Relaxed structures: Ba2ZrTiO6

A uniaxial stress strained Ba2ZrTiO6 along [001]. Positive strain is tensile. The atoms and the rest of the lattice relaxed, so that the only stress is the imposed one.

Ba2ZrTiO6 (P4/mmm), unstable to distortion according to a learned potential, relaxed in r2SCAN:
{"group": "P4/mmm", "cell": {"a": 4.118, "c": 8.165}, "sites": [["Ba", "2h", 0.5, 0.5, 0.2608], ["O", "2e", 0, 0.5, 0.5], ["O", "2f", 0, 0.5, 0], ["O", "2g", 0, 0, 0.2622], ["Ti", "1b", 0, 0, 0.5], ["Zr", "1a", 0, 0, 0]]}

Ba2ZrTiO6 (P4/mmm), unstable to distortion according to a learned potential, relaxed in r2SCAN+rVV10:
{"group": "P4/mmm", "cell": {"a": 4.106, "c": 8.142}, "sites": [["Ba", "2h", 0.5, 0.5, 0.2605], ["O", "2e", 0, 0.5, 0.5], ["O", "2f", 0, 0.5, 0], ["O", "2g", 0, 0, 0.2621], ["Ti", "1b", 0, 0, 0.5], ["Zr", "1a", 0, 0, 0]]}

Ba2ZrTiO6 (P4/mmm), +1% uniaxial strain along [001], relaxed in r2SCAN:
{"group": "P4/mmm", "cell": {"a": 4.108, "c": 8.247}, "sites": [["Ba", "2h", 0.5, 0.5, 0.2611], ["O", "2e", 0, 0.5, 0.5], ["O", "2f", 0, 0.5, 0], ["O", "2g", 0, 0, 0.2624], ["Ti", "1b", 0, 0, 0.5], ["Zr", "1a", 0, 0, 0]]}

Ba2ZrTiO6 (P4/mmm), +1% uniaxial strain along [001], relaxed in PBEsol:
{"group": "P4/mmm", "cell": {"a": 4.084, "c": 8.199}, "sites": [["Ba", "2h", 0.5, 0.5, 0.2612], ["O", "2e", 0, 0.5, 0.5], ["O", "2f", 0, 0.5, 0], ["O", "2g", 0, 0, 0.262], ["Ti", "1b", 0, 0, 0.5], ["Zr", "1a", 0, 0, 0]]}

Ba2ZrTiO6 (P4/mmm), +1% uniaxial strain along [001], relaxed in r2SCAN+rVV10:
{"group": "P4/mmm", "cell": {"a": 4.097, "c": 8.224}, "sites": [["Ba", "2h", 0.5, 0.5, 0.2608], ["O", "2e", 0, 0.5, 0.5], ["O", "2f", 0, 0.5, 0], ["O", "2g", 0, 0, 0.2622], ["Ti", "1b", 0, 0, 0.5], ["Zr", "1a", 0, 0, 0]]}

Ba2ZrTiO6 (P4/mmm), +2% uniaxial strain along [001], relaxed in r2SCAN:
{"group": "P4/mmm", "cell": {"a": 4.099, "c": 8.329}, "sites": [["Ba", "2h", 0.5, 0.5, 0.2615], ["O", "2e", 0, 0.5, 0.5], ["O", "2f", 0, 0.5, 0], ["O", "2g", 0, 0, 0.2626], ["Ti", "1b", 0, 0, 0.5], ["Zr", "1a", 0, 0, 0]]}

Ba2ZrTiO6 (P4/mmm), +2% uniaxial strain along [001], relaxed in PBEsol:
{"group": "P4/mmm", "cell": {"a": 4.076, "c": 8.28}, "sites": [["Ba", "2h", 0.5, 0.5, 0.2615], ["O", "2e", 0, 0.5, 0.5], ["O", "2f", 0, 0.5, 0], ["O", "2g", 0, 0, 0.2622], ["Ti", "1b", 0, 0, 0.5], ["Zr", "1a", 0, 0, 0]]}

Ba2ZrTiO6 (P4/mmm), +2% uniaxial strain along [001], relaxed in r2SCAN+rVV10:
{"group": "P4/mmm", "cell": {"a": 4.088, "c": 8.305}, "sites": [["Ba", "2h", 0.5, 0.5, 0.2611], ["O", "2e", 0, 0.5, 0.5], ["O", "2f", 0, 0.5, 0], ["O", "2g", 0, 0, 0.2625], ["Ti", "1b", 0, 0, 0.5], ["Zr", "1a", 0, 0, 0]]}

Ba2ZrTiO6 (P4/mmm), +3% uniaxial strain along [001], relaxed in r2SCAN:
{"group": "P4/mmm", "cell": {"a": 4.09, "c": 8.41}, "sites": [["Ba", "2h", 0.5, 0.5, 0.2618], ["O", "2e", 0, 0.5, 0.5], ["O", "2f", 0, 0.5, 0], ["O", "2g", 0, 0, 0.2629], ["Ti", "1b", 0, 0, 0.5], ["Zr", "1a", 0, 0, 0]]}

Ba2ZrTiO6 (P4/mmm), +3% uniaxial strain along [001], relaxed in PBEsol:
{"group": "P4/mmm", "cell": {"a": 4.067, "c": 8.361}, "sites": [["Ba", "2h", 0.5, 0.5, 0.2618], ["O", "2e", 0, 0.5, 0.5], ["O", "2f", 0, 0.5, 0], ["O", "2g", 0, 0, 0.2624], ["Ti", "1b", 0, 0, 0.5], ["Zr", "1a", 0, 0, 0]]}

Ba2ZrTiO6 (P4/mmm), +3% uniaxial strain along [001], relaxed in r2SCAN+rVV10:
{"group": "P4/mmm", "cell": {"a": 4.079, "c": 8.386}, "sites": [["Ba", "2h", 0.5, 0.5, 0.2615], ["O", "2e", 0, 0.5, 0.5], ["O", "2f", 0, 0.5, 0], ["O", "2g", 0, 0, 0.2627], ["Ti", "1b", 0, 0, 0.5], ["Zr", "1a", 0, 0, 0]]}

Ba2ZrTiO6 (P4/mmm), +3% uniaxial strain along [001], other dimensions held, relaxed in r2SCAN:
{"group": "P4/mmm", "cell": {"a": 4.118, "c": 8.41}, "sites": [["Ba", "2h", 0.5, 0.5, 0.2621], ["O", "2e", 0, 0.5, 0.5], ["O", "2f", 0, 0.5, 0], ["O", "2g", 0, 0, 0.263], ["Ti", "1b", 0, 0, 0.5], ["Zr", "1a", 0, 0, 0]]}

Ba2ZrTiO6 (P4/mmm), +3% uniaxial strain along [001], other dimensions held, relaxed in PBEsol:
{"group": "P4/mmm", "cell": {"a": 4.094, "c": 8.361}, "sites": [["Ba", "2h", 0.5, 0.5, 0.2621], ["O", "2e", 0, 0.5, 0.5], ["O", "2f", 0, 0.5, 0], ["O", "2g", 0, 0, 0.2625], ["Ti", "1b", 0, 0, 0.5], ["Zr", "1a", 0, 0, 0]]}

Ba2ZrTiO6 (P4/mmm), +3% uniaxial strain along [001], other dimensions held, relaxed in r2SCAN+rVV10:
{"group": "P4/mmm", "cell": {"a": 4.106, "c": 8.386}, "sites": [["Ba", "2h", 0.5, 0.5, 0.2617], ["O", "2e", 0, 0.5, 0.5], ["O", "2f", 0, 0.5, 0], ["O", "2g", 0, 0, 0.2628], ["Ti", "1b", 0, 0, 0.5], ["Zr", "1a", 0, 0, 0]]}
